Sn5Ge2Si5 (Pm)

The starting structure is that of Si (Fd-3m), with 5/12 of the Si replaced by Sn and 1/6 of the Si replaced by Ge in one ordered arrangement.

Method
We optimised the atoms and lattice with plane-wave r2SCAN, keeping the symmetry. For comparison we relaxed it with PBEsol and the machine-learned potential SevenNet-l3i5.

Computing times, on virtual CPUs of a shared Intel Xeon server
Method | k-points | One run
r2SCAN | 4×8×3 | 2.1 min on 2 CPUs
PBEsol | 4×8×3 | 1.9 min on 1 CPU
r2SCAN (second run) | 4×8×3 | 2.4 min on 1 CPU
HSE06 | 4×8×3 | 2.6 min on 6 CPUs
SevenNet-l3i5 | n/a | under 1 s on 1 CPU
One run is the wall time to compute the 12-atom cell from scratch, at fixed geometry with those k-points, plus any analysis of its bands, orbitals and charges, which differs between methods.

The density of states is a broadened average over interpolated bands, and can be 20% or more from the value at the Fermi level itself.

Structure
The crystal is monoclinic (Pm). Its primitive cell in POSCAR format:
Sn5Ge2Si5
1.0
-7.3132 0 -0.0079
0 -4.1945 0
0.0111 0 10.3517
Si Ge Sn
5 2 5
Direct
0.5095 0.5 0.7508
0.9908 0 0.7618
0.8287 0.5 0.827
0.6667 0 0.4033
0.6676 0 0.1752
0.3374 0 0.8166
0.1672 0.5 0.4284
0.9893 0 0.5091
0.3511 0 0.0725
0.1645 0.5 0.1774
0.5096 0.5 0.499
0.8176 0.5 0.0788

Properties
Method | Formation energy (eV/atom) | Bulk modulus (GPa) | Density of states within 0.4 eV of E_F (states/eV per atom)
r2SCAN | 0.161 | n/a | 0.08
PBEsol | 0.146 | n/a | 0.13
SevenNet-l3i5 | 0.134 | 58 | n/a

With 6×10×4 k-points in place of 4×8×3, r2SCAN gives a density of states within 0.4 eV of E_F of 0.10 states/eV per atom. The tight-binding model GFN1-xTB has no result, as it failed a test of convergence.

Stability
At 0 K, SevenNet-l3i5 finds no imaginary vibration in a supercell of 24 atoms. In r2SCAN it is unstable against its elements.